Relaxed structures: CoF3

The crystal structure of CoF3 was changed from R-3c to P-3m1 or C2/c. The composition was held, and the atoms and the lattice relaxed within each structure's symmetry.

CoF3 (R-3c), spin-polarized, relaxed in PBE (GPAW):
{"group": "R-3c", "cell": {"a": 5.075, "c": 13.173}, "sites": [["Co", "6b", 0, 0, 0], ["F", "18e", 0, 0.3915, 0.25]]}

CoF3 (Pm-3m), spin-polarized, unstable to distortion according to a learned potential, relaxed in PBE (GPAW):
{"group": "Pm-3m", "cell": {"a": 3.829}, "sites": [["Co", "1a", 0, 0, 0], ["F", "3d", 0, 0, 0.5]]}
